Relaxed structures: InGaSb2

Films of InGaSb2 with (010) faces were cut to different thicknesses. Each has the bulk's composition, and bare surfaces. Indices refer to the conventional cell of the ordered crystal (Cm). The in-plane lattice was held at the bulk's, and all atoms relaxed.

The (010) surface of InGaSb2 (Cm), 5.7 Å film, relaxed in PBEsol (VASP):
8
Lattice="6.2582 0.001 0 -3.0404 5.5433 0 0 0 15.8617" pbc="T T F"
Sb -1.142 2.635 6.152
Sb 2.013 2.909 6.152
In 1.956 0 6.996
Ga 5.085 0.001 7.282
Ga 3.565 2.772 8.58
In 0.435 2.772 8.865
Sb 3.533 0.137 9.71
Sb -2.662 5.407 9.71

The (010) surface of InGaSb2 (Cm), 8.6 Å film, relaxed in PBEsol (VASP):
12
Lattice="6.2582 0.001 0 -3.0404 5.5433 0 0 0 18.7234" pbc="T T F"
Sb 2.029 2.929 6.175
In 1.714 0.047 6.519
Sb -1.409 2.629 6.59
Ga 1.811 5.479 6.986
Sb 3.292 0.231 9.362
In 1.291 2.766 9.362
Ga 4.555 2.774 9.362
Sb -2.815 5.326 9.362
Ga 1.811 5.479 11.738
Sb -1.409 2.629 12.133
In 1.714 0.047 12.204
Sb 2.029 2.929 12.549

The (010) surface of InGaSb2 (Cm), 11.4 Å film, relaxed in PBEsol (VASP):
16
Lattice="6.2582 0.001 0 -3.0404 5.5433 0 0 0 21.585" pbc="T T F"
Sb 4.765 2.615 6.111
Sb 1.91 2.919 6.078
In -1.198 5.531 6.84
Ga 1.957 5.538 7.108
Ga 4.155 2.781 8.855
In 0.907 2.767 8.964
Sb 3.335 0.156 9.556
Sb -2.872 5.414 9.584
Sb -1.351 2.642 12.001
Sb 1.814 2.928 12.029
In -0.614 5.539 12.621
Ga 5.676 0.009 12.73
Ga 3.478 2.766 14.477
In 0.322 2.759 14.745
Sb 3.43 0.147 15.507
Sb 3.245 5.387 15.474
